Crystal record: MnRhCoZn (F-43m)

The starting structure is a calculated one from the Open Quantum Materials Database.

How was it computed?
We optimised the atoms and lattice with plane-wave PBEsol, keeping the symmetry. We then ran the hybrid HSE06 on the result. For comparison we relaxed it with the machine-learned potential PET-OMat-S and r2SCAN.

Computing times, on virtual CPUs of a shared AMD EPYC server
Method | k-points | One run
PBEsol | 11×11×11 | 37 s on 1 CPU
r2SCAN | 11×11×11 | 40 s on 1 CPU
HSE06 | 10×10×10 | 90 s on 8 CPUs
PET-OMat-S | n/a | under 1 s on 1 CPU
PBEsol+DMFT (w2dynamics) | 10×10×10 | not given
One run is the wall time to compute the 4-atom cell from scratch, at fixed geometry with those k-points, plus any analysis of its bands, orbitals and charges, which differs between methods. DMFT's k-points and times are for primitive cells, which can have fewer atoms, and one run covers its bands and all the iterations of its loop.

The formation energy's elemental references include antiferromagnetic fcc Mn. HSE06 tends to make a metal's bands too wide and its moments too large, so a GGA is often nearer to measurement. The density of states is a broadened average over interpolated bands, and can be 20% or more from the value at the Fermi level itself. Bulk MnRhCoZn was computed with parallel spins. At its relaxed geometry under PBEsol, one antiparallel start ends within 15 meV per magnetic atom, so the true order is left open.

Where are the atoms?
The crystal is cubic (F-43m). Its primitive cell in fractional coordinates:
a, b, c = 4.088, 4.088, 4.088 Å; α, β, γ = 60°, 60°, 60°
Mn 0 0 0
Co 0.75 0.75 0.75
Zn 0.5 0.5 0.5
Rh 0.25 0.25 0.25

What does the calculation predict?
Property | PBEsol | HSE06 | PET-OMat-S | r2SCAN
Formation energy (eV/atom) | −0.095 | n/a | −0.129 | n/a
Spin moment per atom (μB) | 0.81 | 1.47 | n/a | 1.33
Volume per atom (Å³) | 12.08 | n/a | 12.61 | n/a
Bulk modulus (GPa) | 210 | n/a | 131 | n/a
Density of states at E_F (states/eV per atom) | 0.98 | 0.40 | n/a | 0.92
Shear modulus (GPa) | 65 | n/a | 49 | n/a

It has no band gap in PBEsol, and the states at the Fermi level are mainly Co d, Mn d and Rh d. It has none in HSE06 either. Dynamical mean-field theory (PBEsol+DMFT in w2dynamics; U = 7.3 eV and J = 0.88 eV on Co d; U = 6 eV and J = 0.76 eV on Mn d; U = 4.5 eV and J = 0.67 eV on Rh d) describes the paramagnet at 600 K. Such results depend on U and J. The paramagnet is a bad metal, in which d electrons of Mn scatter too strongly to form quasiparticles, so it has no mass enhancement. It has unscreened d moments of up to 3.3 μB.

What is known of its stability?
At 0 K, PBEsol finds no imaginary vibration at the zone centre.